Relaxed structures: HfTaGe

Hydrostatic pressure was applied to HfTaGe. The atoms and the lattice relaxed at each pressure.

HfTaGe (P4/nmm), relaxed in r2SCAN (VASP):
{"group": "P4/nmm", "origin": 2, "cell": {"a": 3.828, "c": 7.446}, "sites": [["Ge", "2c", 0.25, 0.25, 0.2657], ["Hf", "2c", 0.25, 0.25, 0.6373], ["Ta", "2a", 0.25, 0.75, 0]]}

HfTaGe (P4/nmm), relaxed in PBEsol (Quantum ESPRESSO):
{"group": "P4/nmm", "origin": 2, "cell": {"a": 3.807, "c": 7.4}, "sites": [["Ge", "2c", 0.25, 0.25, 0.2655], ["Hf", "2c", 0.25, 0.25, 0.6377], ["Ta", "2a", 0.25, 0.75, 0]]}

HfTaGe (P4/nmm), relaxed in LDA (GPAW):
{"group": "P4/nmm", "origin": 2, "cell": {"a": 3.776, "c": 7.35}, "sites": [["Ge", "2c", 0.25, 0.25, 0.2661], ["Hf", "2c", 0.25, 0.25, 0.6376], ["Ta", "2a", 0.25, 0.75, 0]]}

HfTaGe (P4/nmm), at 2.5 GPa, relaxed in r2SCAN (VASP):
{"group": "P4/nmm", "origin": 2, "cell": {"a": 3.81, "c": 7.412}, "sites": [["Ge", "2c", 0.25, 0.25, 0.266], ["Hf", "2c", 0.25, 0.25, 0.6372], ["Ta", "2a", 0.25, 0.75, 0]]}

HfTaGe (P4/nmm), at 2.5 GPa, relaxed in PBEsol (Quantum ESPRESSO):
{"group": "P4/nmm", "origin": 2, "cell": {"a": 3.789, "c": 7.366}, "sites": [["Ge", "2c", 0.25, 0.25, 0.2658], ["Hf", "2c", 0.25, 0.25, 0.6376], ["Ta", "2a", 0.25, 0.75, 0]]}

HfTaGe (P4/nmm), at 5 GPa, relaxed in r2SCAN (VASP):
{"group": "P4/nmm", "origin": 2, "cell": {"a": 3.793, "c": 7.379}, "sites": [["Ge", "2c", 0.25, 0.25, 0.2664], ["Hf", "2c", 0.25, 0.25, 0.6372], ["Ta", "2a", 0.25, 0.75, 0]]}

HfTaGe (P4/nmm), at 5 GPa, relaxed in PBEsol (Quantum ESPRESSO):
{"group": "P4/nmm", "origin": 2, "cell": {"a": 3.772, "c": 7.334}, "sites": [["Ge", "2c", 0.25, 0.25, 0.2662], ["Hf", "2c", 0.25, 0.25, 0.6375], ["Ta", "2a", 0.25, 0.75, 0]]}

HfTaGe (P4/nmm), at 7.5 GPa, relaxed in r2SCAN (VASP):
{"group": "P4/nmm", "origin": 2, "cell": {"a": 3.777, "c": 7.349}, "sites": [["Ge", "2c", 0.25, 0.25, 0.2667], ["Hf", "2c", 0.25, 0.25, 0.6371], ["Ta", "2a", 0.25, 0.75, 0]]}

HfTaGe (P4/nmm), at 7.5 GPa, relaxed in PBEsol (Quantum ESPRESSO):
{"group": "P4/nmm", "origin": 2, "cell": {"a": 3.756, "c": 7.303}, "sites": [["Ge", "2c", 0.25, 0.25, 0.2666], ["Hf", "2c", 0.25, 0.25, 0.6375], ["Ta", "2a", 0.25, 0.75, 0]]}

HfTaGe (P4/nmm), at 7.5 GPa, relaxed in LDA (GPAW):
{"group": "P4/nmm", "origin": 2, "cell": {"a": 3.728, "c": 7.26}, "sites": [["Ge", "2c", 0.25, 0.25, 0.2672], ["Hf", "2c", 0.25, 0.25, 0.6373], ["Ta", "2a", 0.25, 0.75, 0]]}
